Relaxed structures: MgGeN2

In MgGeN2, one Ge atom in 8 was replaced by Ni or Zn. All runs used one cell of 32 atoms, in which the atoms and the lattice relaxed.

Ni substituting for Ge in MgGeN2 (Pna21), 1 in 8, spin-polarized, relaxed in r2SCAN:
32
Lattice="-5.5111 0.0036 -5.173 5.5134 0.0012 -5.1757 0.0026 -6.5982 -5.1713" pbc="T T T"
N 0.56 -5.657 -13.406
Ge -0.403 -4.141 -12.878
N -3.113 -5.885 -11.032
N 2.445 -5.881 -11.028
N -0.327 -4.015 -11.02
Mg 0.488 -5.798 -10.352
Mg -2.288 -4.119 -10.348
Mg 3.241 -4.087 -10.334
Ge 0.408 -2.467 -10.321
N 0.337 -2.594 -8.463
N -2.41 -0.692 -8.446
N 0.563 -5.65 -8.26
N -2.203 -4.247 -8.253
N 3.315 -4.247 -8.237
Mg -3.224 -2.476 -7.784
Ge -3.157 -5.765 -7.71
Ge 2.35 -5.768 -7.717
Ge -0.402 -4.128 -7.746
Mg 2.277 -2.487 -7.736
Mg -0.46 -0.829 -7.744
N -0.328 -3.996 -5.893
N -3.316 -2.349 -5.675
N -0.595 -0.93 -5.651
N 4.973 -0.94 -5.671
N 2.254 -2.352 -5.639
Mg 0.461 -5.774 -5.155
Ni 0.418 -2.455 -5.128
Ge -2.374 -0.825 -5.134
Ge 3.182 -0.821 -5.135
N 0.315 -2.604 -3.25
N -2.437 -0.708 -3.27
Mg -0.469 -0.809 -2.606

Ni substituting for Ge in MgGeN2 (Pna21), 1 in 8, spin-polarized, relaxed in PBEsol (doubtful):
32
Lattice="-5.4725 -0.0091 -5.1211 5.5285 -0.0063 -5.181 0.0263 -6.6549 -5.1609" pbc="T T T"
N 0.608 -5.729 -13.351
Ge -0.361 -4.201 -12.858
N -3.016 -5.955 -10.974
N 2.501 -5.931 -10.991
N -0.271 -4.047 -10.997
Mg 0.544 -5.831 -10.315
Mg -2.239 -4.157 -10.308
Mg 3.305 -4.124 -10.332
Ge 0.46 -2.501 -10.283
N 0.371 -2.635 -8.424
N -2.358 -0.726 -8.385
N 0.59 -5.709 -8.229
N -2.157 -4.292 -8.203
N 3.318 -4.301 -8.238
Mg -3.195 -2.517 -7.769
Ge -3.116 -5.816 -7.668
Ge 2.384 -5.834 -7.715
Ge -0.348 -4.175 -7.682
Mg 2.319 -2.527 -7.732
Mg -0.404 -0.865 -7.688
N -0.261 -4.059 -5.818
N 2.256 -2.359 -5.653
N 4.996 -0.957 -5.68
N -3.278 -2.373 -5.649
N -0.522 -0.946 -5.561
Mg 0.501 -5.847 -5.149
Ni 0.45 -2.465 -5.124
Ge -2.334 -0.85 -5.085
Ge 3.203 -0.833 -5.133
N 0.275 -2.624 -3.284
N -2.441 -0.719 -3.228
Mg -0.467 -0.816 -2.612

Ni substituting for Ge in MgGeN2 (Pna21), 1 in 8, spin-polarized, relaxed in HSE06 (doubtful):
32
Lattice="-5.505 -0.0055 -5.1125 5.5271 -0.0077 -5.1362 0.0124 -6.6262 -5.1328" pbc="T T T"
N 0.579 -5.698 -13.281
Ge -0.401 -4.191 -12.799
N -0.296 -4.02 -10.951
N -3.068 -5.925 -10.924
N 2.463 -5.922 -10.928
Mg 0.509 -5.81 -10.261
Mg -2.262 -4.143 -10.259
Mg 3.259 -4.115 -10.27
Ge 0.428 -2.483 -10.228
N 0.345 -2.624 -8.373
N -2.388 -0.705 -8.35
N 0.578 -5.672 -8.176
N -2.177 -4.285 -8.163
N 3.315 -4.278 -8.176
Ge 2.366 -5.802 -7.662
Mg -3.2 -2.505 -7.746
Mg 2.294 -2.512 -7.67
Mg -0.439 -0.849 -7.659
Ge -3.149 -5.795 -7.639
Ge -0.382 -4.157 -7.637
N -0.314 -4.044 -5.78
N -3.315 -2.354 -5.629
N 2.263 -2.36 -5.578
N 4.987 -0.956 -5.635
N -0.566 -0.94 -5.536
Mg 0.486 -5.815 -5.131
Ni 0.433 -2.461 -5.116
Ge -2.366 -0.841 -5.075
Ge 3.2 -0.833 -5.095
N 0.305 -2.616 -3.258
N -2.456 -0.715 -3.224
Mg -0.482 -0.804 -2.611

Zn substituting for Ge in MgGeN2 (Pna21), 1 in 8, spin-polarized, relaxed in r2SCAN:
32
Lattice="-5.5608 -0.0239 -5.173 5.5481 0.0207 -5.1594 -0.0331 -6.6139 -5.1682" pbc="T T T"
N 0.517 -5.673 -13.387
Ge -0.46 -4.163 -12.863
N -3.167 -5.909 -11.024
N 2.404 -5.894 -11.012
N -0.353 -4.023 -11.003
Mg 0.458 -5.814 -10.33
Mg -2.321 -4.139 -10.344
Mg 3.217 -4.108 -10.323
Ge 0.389 -2.475 -10.3
N 0.308 -2.618 -8.437
N -2.438 -0.706 -8.439
N -2.251 -4.285 -8.263
N 0.536 -5.667 -8.238
N 3.304 -4.249 -8.215
Mg -3.255 -2.503 -7.794
Mg -0.486 -0.835 -7.754
Ge -3.227 -5.789 -7.709
Ge 2.333 -5.772 -7.713
Ge -0.458 -4.152 -7.718
Mg 2.269 -2.484 -7.725
N -0.421 -4.073 -5.879
N -3.366 -2.372 -5.667
N -0.653 -0.873 -5.664
N 2.329 -2.321 -5.634
N 5.024 -0.91 -5.648
Mg 0.438 -5.784 -5.156
Zn 0.458 -2.502 -5.191
Ge -2.423 -0.85 -5.124
Ge 3.223 -0.803 -5.131
N -2.478 -0.722 -3.264
N 0.317 -2.607 -3.158
Mg -0.5 -0.801 -2.61

Zn substituting for Ge in MgGeN2 (Pna21), 1 in 8, spin-polarized, relaxed in PBEsol:
32
Lattice="-5.5436 -0.0157 -5.1751 5.5396 0.0164 -5.1708 -0.0212 -6.6368 -5.1725" pbc="T T T"
N 0.531 -5.691 -13.399
Ge -0.437 -4.166 -12.877
N -3.152 -5.923 -11.033
N 2.424 -5.91 -11.024
N -0.344 -4.035 -11.01
Mg 0.465 -5.829 -10.352
Mg -2.318 -4.146 -10.356
Mg 3.23 -4.116 -10.335
Ge 0.4 -2.482 -10.314
N 0.317 -2.622 -8.448
N -2.425 -0.707 -8.445
N 0.545 -5.69 -8.26
N -2.237 -4.29 -8.268
N 3.306 -4.266 -8.23
Mg -3.243 -2.506 -7.796
Ge -3.202 -5.804 -7.715
Ge 2.34 -5.796 -7.725
Ge -0.434 -4.168 -7.729
Mg 2.277 -2.494 -7.739
Mg -0.47 -0.836 -7.748
N -0.392 -4.094 -5.887
N -3.342 -2.374 -5.671
N 2.317 -2.332 -5.65
N -0.628 -0.874 -5.662
N 5.017 -0.922 -5.664
Mg 0.44 -5.811 -5.155
Zn 0.427 -2.488 -5.168
Ge -2.4 -0.841 -5.134
Ge 3.215 -0.81 -5.14
N -2.466 -0.72 -3.266
N 0.319 -2.623 -3.179
Mg -0.484 -0.813 -2.618

Zn substituting for Ge in MgGeN2 (Pna21), 1 in 8, spin-polarized, relaxed in HSE06:
32
Lattice="-5.5733 -0.012 -5.1657 5.5755 0.0206 -5.1682 -0.0188 -6.5815 -5.1614" pbc="T T T"
N 0.548 -5.632 -13.381
Ge -0.452 -4.152 -12.844
N -3.159 -5.865 -11.017
N 2.437 -5.867 -11.014
N -0.326 -4.009 -10.994
Mg 0.497 -5.788 -10.313
Mg -2.294 -4.107 -10.335
Mg 3.238 -4.077 -10.325
Ge 0.404 -2.453 -10.3
N 0.333 -2.599 -8.438
N -2.442 -0.689 -8.442
N -2.238 -4.259 -8.251
N 0.552 -5.631 -8.221
N 3.337 -4.235 -8.221
Mg -3.246 -2.483 -7.797
Mg -0.486 -0.822 -7.781
Ge -3.224 -5.753 -7.698
Ge 2.354 -5.745 -7.709
Ge -0.447 -4.117 -7.719
Mg 2.304 -2.469 -7.719
N -0.428 -4.024 -5.87
N -3.386 -2.351 -5.668
N -0.677 -0.883 -5.684
N 2.382 -2.323 -5.65
N 5.053 -0.896 -5.638
Zn 0.533 -2.475 -5.212
Mg 0.464 -5.739 -5.148
Ge -2.447 -0.835 -5.125
Ge 3.246 -0.807 -5.139
N -2.484 -0.708 -3.272
N 0.307 -2.592 -3.116
Mg -0.519 -0.779 -2.588
